Relaxed structures: AgHg2InSe4

In AgHg2InSe4, a fraction x of the Se atoms was replaced by Te. Every composition used one cell of 8 atoms with 4 of these sites, and the atoms and the lattice relaxed.

AgHg2InSe4 (I-42m), relaxed in MS0 (VASP):
{"group": "I-42m", "cell": {"a": 6.146, "c": 12.113}, "sites": [["Ag", "2a", 0, 0, 0], ["Hg", "4d", 0, 0.5, 0.25], ["In", "2b", 0, 0, 0.5], ["Se", "8i", 0.249, 0.249, 0.622]]}

AgHg2InSe4 (I-42m), relaxed in LC-ωPBE (our DFT code):
{"group": "I-42m", "cell": {"a": 6.065, "c": 11.925}, "sites": [["Ag", "2a", 0, 0, 0], ["Hg", "4d", 0, 0.5, 0.25], ["In", "2b", 0, 0, 0.5], ["Se", "8i", 0.2441, 0.2441, 0.6229]]}

AgHg2InTeSe3 (Cm), relaxed in PBEsol (our DFT code):
{"group": "Cm", "cell": {"a": 8.763, "b": 8.75, "c": 7.511, "beta": 125.23}, "sites": [["Ag", "2a", 0.0101, 0, 0.9874], ["Hg", "4b", 0.001, 0.2562, 0.5082], ["In", "2a", 0.4876, 0, 0.995], ["Se", "2a", 0.372, 0, 0.2467], ["Se", "4b", 0.3758, 0.2494, 0.7577], ["Te", "2a", 0.3768, 0.5, 0.2391]]}

AgHg2InTeSe3 (Cm), relaxed in MS0 (VASP):
{"group": "Cm", "cell": {"a": 8.809, "b": 8.803, "c": 7.548, "beta": 125.27}, "sites": [["Ag", "2a", 0.0083, 0, 0.9911], ["Hg", "4b", 0.0002, 0.2533, 0.5057], ["In", "2a", 0.4874, 0, 0.9951], ["Se", "2a", 0.3747, 0, 0.2489], ["Se", "4b", 0.3761, 0.2479, 0.7565], ["Te", "2a", 0.377, 0.5, 0.2405]]}

AgHg2InTeSe3 (Cm), relaxed in LC-ωPBE (our DFT code):
{"group": "Cm", "cell": {"a": 8.698, "b": 8.729, "c": 7.414, "beta": 125.28}, "sites": [["Ag", "2a", 0.4908, 0.5, 0.0119], ["Hg", "4b", 0.4986, 0.2434, 0.4927], ["In", "2a", 0.0125, 0.5, 0.006], ["Se", "2a", 0.1205, 0.5, 0.7499], ["Se", "4b", 0.1257, 0.2571, 0.2452], ["Te", "2a", 0.1276, 0, 0.7565]]}

AgHg2InTeSe3 (Cm), relaxed in HSE06 (VASP):
{"group": "Cm", "cell": {"a": 8.844, "b": 8.855, "c": 7.566, "beta": 125.17}, "sites": [["Ag", "2a", 0.0112, 0, 0.9887], ["Hg", "4b", 0.0003, 0.2552, 0.5071], ["In", "2a", 0.4874, 0, 0.9943], ["Se", "2a", 0.378, 0, 0.2487], ["Se", "4b", 0.375, 0.2443, 0.757], ["Te", "2a", 0.3729, 0.5, 0.2401]]}

AgHg2InTe2Se2 (Fmm2), relaxed in PBEsol (our DFT code):
{"group": "Fmm2", "cell": {"a": 8.887, "b": 8.899, "c": 12.476}, "sites": [["Ag", "4a", 0, 0, 0.0122], ["Hg", "8b", 0.25, 0.25, 0.242], ["In", "4a", 0, 0, 0.5054], ["Se", "8d", 0.248, 0, 0.6213], ["Te", "8c", 0, 0.2425, 0.878]]}

AgHg2InTe2Se2 (Fmm2), relaxed in MS0 (VASP):
{"group": "Fmm2", "cell": {"a": 8.944, "b": 8.949, "c": 12.473}, "sites": [["Ag", "4a", 0, 0, 0.9928], ["Hg", "8b", 0.25, 0.25, 0.2554], ["In", "4a", 0, 0, 0.4935], ["Se", "8c", 0, 0.2473, 0.3782], ["Te", "8d", 0.2438, 0, 0.1232]]}

AgHg2InTe2Se2 (Fmm2), relaxed in LC-ωPBE (our DFT code):
{"group": "Fmm2", "cell": {"a": 8.828, "b": 8.886, "c": 12.275}, "sites": [["Ag", "4a", 0, 0, 0.9885], ["Hg", "8b", 0.25, 0.25, 0.2572], ["In", "4a", 0, 0, 0.4936], ["Se", "8c", 0, 0.2416, 0.3776], ["Te", "8d", 0.2486, 0, 0.124]]}

AgHg2InTe2Se2 (Fmm2), relaxed in HSE06 (VASP):
{"group": "Fmm2", "cell": {"a": 8.984, "b": 9.019, "c": 12.529}, "sites": [["Ag", "4a", 0, 0, 0.9887], ["Hg", "8b", 0.25, 0.25, 0.257], ["In", "4a", 0, 0, 0.4942], ["Se", "8c", 0, 0.2427, 0.3786], ["Te", "8d", 0.2468, 0, 0.123]]}

AgHg2InTe2Se2 (Fmm2), relaxed in LDA (CP2K):
{"group": "Fmm2", "cell": {"a": 8.823, "b": 8.84, "c": 12.397}, "sites": [["Ag", "4a", 0, 0, 0.0137], ["Hg", "8b", 0.25, 0.25, 0.2412], ["In", "4a", 0, 0, 0.505], ["Se", "8d", 0.2483, 0, 0.6214], ["Te", "8c", 0, 0.2423, 0.8781]]}

AgHg2InTe3Se (Cm), relaxed in PBEsol (our DFT code):
{"group": "Cm", "cell": {"a": 9.024, "b": 9.019, "c": 7.752, "beta": 125.14}, "sites": [["Ag", "2a", 0.0212, 0, 0.0117], ["Hg", "4b", 0.4942, 0.2433, 0.4923], ["In", "2a", 0.492, 0, 0.0057], ["Se", "2a", 0.3739, 0, 0.2467], ["Te", "2a", 0.3733, 0.5, 0.2395], ["Te", "4b", 0.3755, 0.2561, 0.7559]]}

AgHg2InTe3Se (Cm), relaxed in MS0 (VASP):
{"group": "Cm", "cell": {"a": 9.046, "b": 9.036, "c": 7.775, "beta": 125.21}, "sites": [["Ag", "2a", 0.0149, 0, 0.0074], ["Hg", "4b", 0.4966, 0.2462, 0.4948], ["In", "2a", 0.4918, 0, 0.0067], ["Se", "2a", 0.3747, 0, 0.2481], ["Te", "2a", 0.374, 0.5, 0.2405], ["Te", "4b", 0.3756, 0.2557, 0.7539]]}

AgHg2InTe3Se (Cm), relaxed in LC-ωPBE (our DFT code):
{"group": "Cm", "cell": {"a": 8.984, "b": 8.95, "c": 7.664, "beta": 125.33}, "sites": [["Ag", "2a", 0.0192, 0, 0.0109], ["Hg", "4b", 0.4954, 0.2428, 0.493], ["In", "2a", 0.4929, 0, 0.0066], ["Se", "2a", 0.3804, 0, 0.2486], ["Te", "2a", 0.3686, 0.5, 0.2429], ["Te", "4b", 0.3741, 0.2502, 0.7525]]}

AgHg2InTe3Se (Cm), relaxed in HSE06 (VASP):
{"group": "Cm", "cell": {"a": 9.134, "b": 9.107, "c": 7.811, "beta": 125.19}, "sites": [["Ag", "2a", 0.0211, 0, 0.0108], ["Hg", "4b", 0.4945, 0.2441, 0.4932], ["In", "2a", 0.4927, 0, 0.0065], ["Se", "2a", 0.379, 0, 0.2475], ["Te", "2a", 0.3692, 0.5, 0.2397], ["Te", "4b", 0.3745, 0.2519, 0.7546]]}

AgHg2InTe4 (I-42m), relaxed in LC-ωPBE (our DFT code):
{"group": "I-42m", "cell": {"a": 6.428, "c": 12.717}, "sites": [["Ag", "2a", 0, 0, 0], ["Hg", "4d", 0, 0.5, 0.25], ["In", "2b", 0, 0, 0.5], ["Te", "8i", 0.249, 0.249, 0.6234]]}

AgHg2InTe4 (I-42m), relaxed in LDA (CP2K):
{"group": "I-42m", "cell": {"a": 6.437, "c": 12.821}, "sites": [["Ag", "2a", 0, 0, 0], ["Hg", "4d", 0, 0.5, 0.25], ["In", "2b", 0, 0, 0.5], ["Te", "8i", 0.2456, 0.2456, 0.1222]]}
